Relaxed structures: CdS

In CdS, a fraction x of the Cd atoms was replaced by Zn. Every composition used one cell of 8 atoms with 4 of these sites, and the atoms and the lattice relaxed.

ZnCd3S4 (P-43m), relaxed in PBEsol (GPAW):
{"group": "P-43m", "cell": {"a": 5.7}, "sites": [["Cd", "3c", 0, 0.5, 0.5], ["S", "4e", 0.237, 0.237, 0.237], ["Zn", "1a", 0, 0, 0]]}
